Relaxed structures: Li6Ta6O17N

A second N atom was put on O sites at different distances from the first, in N-doped LiTaO3. All runs used one cell of 30 atoms, in which the atoms and the lattice relaxed.

Li6Ta6O17N (P1), spin-polarized, relaxed in HSE06:
30
Lattice="-4.1659 5.0781 -0.0498 3.7565 4.3044 -4.8112 -3.1611 -5.8971 -4.7225" pbc="T T T"
Ta -0.668 -1.567 -8.644
O -1.57 -0.239 -7.371
O -4.201 2.93 -6.983
O 0.843 2.961 -6.978
Ta -0.963 -0.846 -5.66
Ta -0.06 4.248 -5.67
Li -3.161 1.832 -5.58
Li 1.959 1.809 -5.612
Li -4.073 -3.259 -5.511
O -4.564 0.302 -5.338
O 0.515 0.339 -5.259
O 1.413 5.428 -5.307
O -1.52 3.09 -5.074
O -0.589 8.162 -5.089
O -2.436 -1.996 -5.04
O -2.97 -4.698 -4.504
O -2.042 0.408 -4.514
O -1.113 5.472 -4.473
O -4.069 3.137 -4.335
O 1.034 3.14 -4.289
O -4.987 -1.925 -4.237
Li -5.536 1.654 -4.096
Li -0.383 1.648 -4.016
Li 0.498 6.732 -4.033
Ta -3.514 -0.739 -3.886
Ta -2.605 4.334 -3.91
O 0.634 0.546 -2.599
N -4.529 0.662 -2.601
O -2.009 3.691 -2.202
Ta -2.892 5.028 -0.941

Li6Ta6O17N (P1), spin-polarized, relaxed in r2SCAN:
30
Lattice="-4.1359 5.0047 -0.1175 3.7475 4.3205 -4.8557 -3.1929 -5.7932 -4.6843" pbc="T T T"
Li -2.689 0.94 -8.769
Ta -0.708 -1.466 -8.651
O -1.609 -0.143 -7.368
O -4.187 2.93 -7.069
O 0.847 2.978 -7.047
Ta -0.983 -0.782 -5.668
Li -3.154 1.826 -5.652
Li 1.963 1.815 -5.682
Ta -0.059 4.261 -5.734
Li -4.084 -3.208 -5.531
O -4.559 0.342 -5.372
O 1.423 5.434 -5.373
O 0.507 0.397 -5.272
O -1.529 3.088 -5.173
O -0.578 8.102 -5.229
O -2.463 -1.945 -5.08
O -2.047 0.46 -4.493
O -1.099 5.465 -4.504
O -2.992 -4.593 -4.436
O -4.074 3.121 -4.393
O 1.016 3.148 -4.328
O -5.01 -1.881 -4.242
Li -5.536 1.684 -4.121
Li -0.4 1.7 -4.02
Ta -2.6 4.315 -3.975
Ta -3.529 -0.698 -3.893
O 0.607 0.593 -2.585
N -4.536 0.689 -2.601
O -1.984 3.64 -2.278
Ta -2.866 4.972 -1.008

Li6Ta6O17N (P1), spin-polarized, relaxed in r2SCAN+D3(BJ)-ATM:
30
Lattice="-4.1017 4.9285 -0.1681 3.7425 4.325 -4.8779 -3.2195 -5.7004 -4.6416" pbc="T T T"
Li -2.703 1.012 -8.757
Ta -0.737 -1.38 -8.634
O -1.633 -0.067 -7.346
O -4.17 2.915 -7.116
O 0.851 2.983 -7.083
Ta -0.049 4.251 -5.762
Ta -0.995 -0.731 -5.658
Li -3.143 1.815 -5.692
Li 1.969 1.816 -5.725
O -4.551 0.365 -5.378
O 1.437 5.423 -5.409
O 0.5 0.442 -5.268
O -0.556 8.035 -5.324
O -1.527 3.076 -5.229
O -2.479 -1.901 -5.094
O -2.051 0.495 -4.468
O -1.08 5.441 -4.518
O -3.012 -4.505 -4.371
O -4.066 3.1 -4.426
O 1.008 3.147 -4.348
O -5.022 -1.847 -4.235
Li -5.525 1.697 -4.125
Li -0.41 1.733 -4.009
Ta -2.586 4.289 -4.015
Ta -3.535 -0.671 -3.893
O 0.591 0.631 -2.567
N -4.538 0.706 -2.591
O -1.958 3.587 -2.331
Ta -2.836 4.907 -1.053
Li -0.873 2.532 -0.89

Li3Ta3O8N (P-1), close pair, relaxed in HSE06:
{"group": "P-1", "cell": {"a": 6.764, "b": 7.415, "c": 8.506, "alpha": 77.13, "beta": 70.52, "gamma": 84.02}, "sites": [["Li", "2i", 0.0261, 0.8127, 0.7061], ["Li", "2i", 0.2934, 0.4894, 0.6464], ["Li", "2i", 0.3885, 0.1623, 0.9922], ["N", "2i", 0.3804, 0.9847, 0.5161], ["O", "2i", 0.0259, 0.3522, 0.8003], ["O", "2i", 0.0776, 0.0594, 0.0906], ["O", "2i", 0.0884, 0.6257, 0.5266], ["O", "2i", 0.2309, 0.7036, 0.8201], ["O", "2i", 0.2469, 0.2861, 0.2386], ["O", "2i", 0.3461, 0.6986, 0.1451], ["O", "2i", 0.421, 0.4145, 0.4042], ["O", "2i", 0.4221, 0.9466, 0.8738], ["Ta", "2i", 0.1465, 0.8236, 0.0162], ["Ta", "2i", 0.1793, 0.5184, 0.3262], ["Ta", "2i", 0.4915, 0.1795, 0.3178]]}

Li3Ta3O8N (P-1), close pair, relaxed in PBEsol:
{"group": "P-1", "cell": {"a": 6.776, "b": 7.355, "c": 8.474, "alpha": 77.66, "beta": 70.4, "gamma": 84.28}, "sites": [["Li", "2i", 0.0315, 0.815, 0.6996], ["Li", "2i", 0.292, 0.4906, 0.6481], ["Li", "2i", 0.3841, 0.1651, 0.9979], ["N", "2i", 0.3808, 0.9836, 0.5163], ["O", "2i", 0.0272, 0.353, 0.7996], ["O", "2i", 0.0743, 0.0595, 0.0943], ["O", "2i", 0.0867, 0.6302, 0.5265], ["O", "2i", 0.2317, 0.6995, 0.8184], ["O", "2i", 0.2481, 0.2839, 0.2358], ["O", "2i", 0.3474, 0.6977, 0.1427], ["O", "2i", 0.4188, 0.4169, 0.4058], ["O", "2i", 0.4203, 0.9496, 0.8746], ["Ta", "2i", 0.1459, 0.8231, 0.0158], ["Ta", "2i", 0.1792, 0.5186, 0.3256], ["Ta", "2i", 0.4914, 0.1804, 0.3171]]}

Li3Ta3O8N (P-1), close pair, relaxed in r2SCAN:
{"group": "P-1", "cell": {"a": 6.758, "b": 7.391, "c": 8.443, "alpha": 77.77, "beta": 70.76, "gamma": 84.1}, "sites": [["Li", "2i", 0.0292, 0.8142, 0.6993], ["Li", "2i", 0.2925, 0.4909, 0.6504], ["Li", "2i", 0.3841, 0.1653, 0.9964], ["N", "2i", 0.379, 0.9833, 0.515], ["O", "2i", 0.0275, 0.3527, 0.8016], ["O", "2i", 0.0728, 0.057, 0.0968], ["O", "2i", 0.0854, 0.6298, 0.5272], ["O", "2i", 0.2329, 0.7, 0.8176], ["O", "2i", 0.2497, 0.2864, 0.2328], ["O", "2i", 0.3475, 0.6974, 0.1447], ["O", "2i", 0.4169, 0.4137, 0.409], ["O", "2i", 0.419, 0.9493, 0.8751], ["Ta", "2i", 0.1454, 0.8228, 0.016], ["Ta", "2i", 0.1798, 0.5189, 0.3256], ["Ta", "2i", 0.4912, 0.1792, 0.3177]]}

Li3Ta3O8N (P-1), close pair, relaxed in r2SCAN+D3(BJ)-ATM:
{"group": "P-1", "cell": {"a": 6.715, "b": 7.361, "c": 8.418, "alpha": 77.92, "beta": 70.84, "gamma": 84.36}, "sites": [["Li", "2i", 0.0322, 0.8166, 0.6962], ["Li", "2i", 0.2931, 0.4908, 0.6507], ["Li", "2i", 0.3824, 0.1662, 0.9973], ["N", "2i", 0.3782, 0.9823, 0.5148], ["O", "2i", 0.0298, 0.3527, 0.801], ["O", "2i", 0.0717, 0.0563, 0.0988], ["O", "2i", 0.0854, 0.6319, 0.5264], ["O", "2i", 0.2329, 0.6983, 0.8176], ["O", "2i", 0.2493, 0.2861, 0.2314], ["O", "2i", 0.3492, 0.6967, 0.1434], ["O", "2i", 0.416, 0.4134, 0.4102], ["O", "2i", 0.4188, 0.9511, 0.875], ["Ta", "2i", 0.1447, 0.8223, 0.016], ["Ta", "2i", 0.1796, 0.5189, 0.3253], ["Ta", "2i", 0.4905, 0.1788, 0.3175]]}

Li3Ta3O8N (P1), middle pair, relaxed in HSE06:
30
Lattice="-4.0495 4.7092 -0.2068 4.1993 4.5899 -4.9756 -3.681 -5.8248 -4.587" pbc="T T T"
Li -2.51 1.187 -8.764
O -1.502 0.058 -7.435
O -4.217 2.676 -7.264
O 0.963 2.996 -7.131
Li -3.559 1.371 -5.871
Li 2.051 1.807 -5.865
Ta -0.824 -0.613 -5.784
Ta 0.163 4.374 -5.782
O 1.676 5.547 -5.448
O 0.049 8.113 -5.446
O -5.017 0.254 -5.273
O 0.579 0.532 -5.292
O -1.149 2.98 -5.093
O -2.482 -1.6 -5.033
N -2.328 -0.113 -4.595
O -3.867 2.916 -4.61
O -1.007 5.399 -4.601
O -3.658 -4.576 -4.487
O 1.432 3.274 -4.484
O -5.362 -2.037 -4.273
Ta 2.876 4.47 -4.194
Ta -2.39 4.067 -4.083
Li -5.44 1.785 -3.989
Li 0.138 1.96 -3.976
Ta -4.029 -0.771 -3.681
O 0.728 0.723 -2.621
N -4.759 0.506 -2.463
O -1.878 3.463 -2.359
Ta -2.767 4.872 -1.086
Li -1.195 2.321 -0.974

Li3Ta3O8N (P1), middle pair, relaxed in PBEsol:
30
Lattice="-4.0382 4.6742 -0.2396 4.1403 4.5487 -4.9979 -3.6425 -5.7248 -4.5749" pbc="T T T"
Li -2.601 1.206 -8.783
O -1.528 0.112 -7.439
O -4.184 2.685 -7.318
O 0.944 2.99 -7.176
Li -3.468 1.399 -5.884
Li 2.1 1.834 -5.879
Ta -0.811 -0.581 -5.798
Ta 0.136 4.336 -5.823
O 1.65 5.516 -5.495
O -0.03 8.031 -5.538
O -4.966 0.297 -5.304
O 0.588 0.572 -5.304
O -1.193 2.953 -5.161
O -2.495 -1.558 -5.067
N -2.304 -0.073 -4.591
O -3.879 2.915 -4.633
O -0.993 5.384 -4.602
O 1.376 3.246 -4.492
O -3.591 -4.467 -4.442
O -5.353 -1.993 -4.276
Ta 2.824 4.447 -4.211
Ta -2.397 4.066 -4.112
Li -5.49 1.8 -4.019
Li 0.071 1.958 -3.978
Ta -4.02 -0.718 -3.696
O 0.689 0.731 -2.615
N -4.755 0.548 -2.464
O -1.859 3.433 -2.398
Ta -2.765 4.819 -1.121
Li -1.161 2.308 -0.99

Li3Ta3O8N (P1), middle pair, relaxed in r2SCAN:
30
Lattice="-4.052 4.6717 -0.2431 4.1402 4.5372 -5.008 -3.6415 -5.7068 -4.5801" pbc="T T T"
Li -2.605 1.214 -8.799
O -1.536 0.116 -7.447
O -4.193 2.697 -7.334
O 0.942 2.982 -7.193
Li -3.485 1.407 -5.908
Li 2.086 1.832 -5.886
Ta -0.818 -0.57 -5.806
Ta 0.129 4.335 -5.838
O -0.049 8.022 -5.554
O 1.65 5.504 -5.507
O -4.974 0.307 -5.315
O 0.588 0.57 -5.312
O -1.205 2.949 -5.174
O -2.494 -1.552 -5.071
N -2.306 -0.045 -4.597
O -3.895 2.918 -4.643
O -1 5.374 -4.613
O 1.369 3.241 -4.496
O -3.586 -4.449 -4.444
O -5.361 -1.978 -4.289
Ta 2.821 4.432 -4.219
Ta -2.407 4.054 -4.121
Li -5.498 1.811 -4.021
Li 0.065 1.954 -3.981
Ta -4.019 -0.717 -3.704
O 0.692 0.73 -2.617
N -4.756 0.545 -2.471
O -1.868 3.428 -2.408
Ta -2.779 4.823 -1.127
Li -1.164 2.306 -0.996

Li3Ta3O8N (P1), middle pair, relaxed in r2SCAN+D3(BJ)-ATM:
30
Lattice="-4.0328 4.619 -0.2718 4.1114 4.5083 -5.0119 -3.6376 -5.6244 -4.5595" pbc="T T T"
Li -2.65 1.238 -8.787
N -0.641 5.067 -7.481
O -1.564 0.153 -7.43
O -4.17 2.687 -7.361
O 0.934 2.97 -7.212
Li -3.446 1.402 -5.922
Li 2.09 1.839 -5.891
Ta 0.121 4.303 -5.854
Ta -0.819 -0.54 -5.799
O -0.074 7.943 -5.607
O 1.643 5.469 -5.529
O -4.952 0.325 -5.324
O 0.589 0.594 -5.308
O -1.221 2.92 -5.209
O -2.499 -1.517 -5.072
O -3.896 2.899 -4.657
N -2.301 -0.012 -4.589
O -0.989 5.342 -4.611
O 1.34 3.22 -4.492
O -3.571 -4.366 -4.404
O -5.363 -1.949 -4.287
Ta 2.794 4.407 -4.225
Ta -2.405 4.028 -4.139
Li -5.513 1.819 -4.023
Li 0.031 1.957 -3.966
Ta -4.016 -0.691 -3.711
O 0.666 0.74 -2.604
O -1.848 3.388 -2.436
Ta -2.767 4.767 -1.153
Li -1.144 2.276 -1.019

Li3Ta3O8N (P1), far pair, spin-polarized, relaxed in HSE06:
30
Lattice="-4.2275 5.152 0.0005 3.8161 4.3219 -4.8255 -3.1881 -6.015 -4.8021" pbc="T T T"
Ta -0.541 -1.683 -8.773
Li -2.539 0.805 -8.796
O -1.533 -0.243 -7.429
O 0.642 3.191 -7.06
O -4.222 2.975 -6.988
Ta -0.929 -0.842 -5.772
Li -3.158 1.879 -5.612
Ta -0.033 4.228 -5.475
O -4.631 0.271 -5.341
O 0.549 0.305 -5.307
Li 2.055 1.778 -5.338
O 1.448 5.439 -5.25
O -2.436 -2.021 -5.131
O -1.546 3.07 -4.988
N -0.611 8.224 -5.047
O -2.956 -4.777 -4.595
O -2.047 0.385 -4.624
O -1.16 5.474 -4.475
O -4.991 -2.029 -4.365
Li -5.63 1.642 -4.345
O -4.133 3.149 -4.337
O 1.028 3.149 -4.248
Ta -3.554 -0.773 -4.111
Li -0.448 1.552 -4.014
Ta -2.684 4.314 -3.881
O 0.625 0.461 -2.64
N -4.518 0.626 -2.575
O -2.044 3.711 -2.191
Ta -3.014 4.993 -0.901
Li -0.98 2.631 -0.8

Li3Ta3O8N (P1), far pair, spin-polarized, relaxed in PBEsol:
30
Lattice="-4.2288 5.1371 0.0193 3.8038 4.2805 -4.7968 -3.1674 -5.9972 -4.8006" pbc="T T T"
Li -2.562 0.776 -8.768
Ta -0.538 -1.711 -8.744
O -1.549 -0.282 -7.415
O 0.683 3.111 -7
O -4.207 2.931 -6.942
Ta -0.932 -0.873 -5.752
Li -4.112 -3.356 -5.58
Li -3.152 1.851 -5.579
Li 2.009 1.774 -5.388
Ta -0.045 4.218 -5.444
O -4.613 0.288 -5.322
O 0.552 0.289 -5.307
O 1.45 5.415 -5.233
O -2.432 -2.047 -5.111
O -1.56 3.046 -4.962
N -0.633 8.165 -5.019
O -2.928 -4.758 -4.572
O -2.03 0.376 -4.604
O -1.164 5.472 -4.451
O -4.988 -2.03 -4.332
Li -5.606 1.633 -4.259
O -4.139 3.115 -4.279
O 1.011 3.109 -4.219
Ta -3.55 -0.768 -4.085
Li -0.447 1.544 -4.003
Ta -2.687 4.297 -3.852
O 0.613 0.468 -2.636
N -4.46 0.55 -2.572
O -2.02 3.714 -2.162
Ta -3.017 4.99 -0.881

Li3Ta3O8N (P1), far pair, spin-polarized, relaxed in r2SCAN:
30
Lattice="-4.2152 5.1021 -0.0291 3.8138 4.315 -4.8511 -3.1925 -5.9403 -4.7744" pbc="T T T"
Ta -0.547 -1.628 -8.773
Li -2.565 0.851 -8.799
O -1.559 -0.189 -7.421
O 0.668 3.167 -7.079
O -4.211 2.964 -7.021
Ta -0.938 -0.805 -5.774
Li -3.159 1.86 -5.645
Ta -0.032 4.229 -5.504
O -4.609 0.305 -5.351
Li 2.023 1.782 -5.42
O 0.554 0.337 -5.321
O 1.462 5.432 -5.288
O -2.447 -1.997 -5.149
N -0.615 8.171 -5.137
O -1.557 3.065 -5.048
O -2.032 0.41 -4.591
O -2.945 -4.706 -4.533
O -1.146 5.471 -4.485
O -5.001 -1.998 -4.351
Li -5.605 1.662 -4.317
O -4.138 3.133 -4.346
O 1.012 3.139 -4.264
Ta -3.552 -0.749 -4.102
Li -0.441 1.59 -4.007
Ta -2.677 4.296 -3.909
O 0.621 0.498 -2.633
N -4.506 0.623 -2.573
O -2.019 3.679 -2.227
Ta -3.001 4.956 -0.932
Li -0.949 2.605 -0.822

Li3Ta3O8N (P1), far pair, spin-polarized, relaxed in r2SCAN+D3(BJ)-ATM:
30
Lattice="-4.1903 5.047 -0.0493 3.8101 4.3032 -4.855 -3.1996 -5.8783 -4.7454" pbc="T T T"
Ta -0.555 -1.584 -8.751
Li -2.571 0.877 -8.778
O -1.57 -0.154 -7.399
O 0.681 3.15 -7.077
O -4.188 2.939 -7.026
Ta -0.94 -0.779 -5.76
Li -3.147 1.839 -5.653
Ta -0.023 4.211 -5.508
Li 2.011 1.783 -5.443
O -4.59 0.314 -5.346
O 0.555 0.36 -5.316
O 1.474 5.412 -5.301
O -2.451 -1.978 -5.152
N -0.602 8.108 -5.179
O -1.553 3.048 -5.074
O -2.023 0.422 -4.56
O -2.944 -4.649 -4.486
O -1.128 5.447 -4.478
O -4.999 -1.982 -4.331
Li -5.58 1.657 -4.305
O -4.126 3.109 -4.346
O 1.008 3.125 -4.258
Ta -3.544 -0.74 -4.089
Li -0.44 1.605 -3.991
Ta -2.661 4.267 -3.918
O 0.616 0.521 -2.622
N -4.501 0.629 -2.564
O -1.994 3.638 -2.245
Ta -2.978 4.908 -0.949
Li -0.933 2.572 -0.84
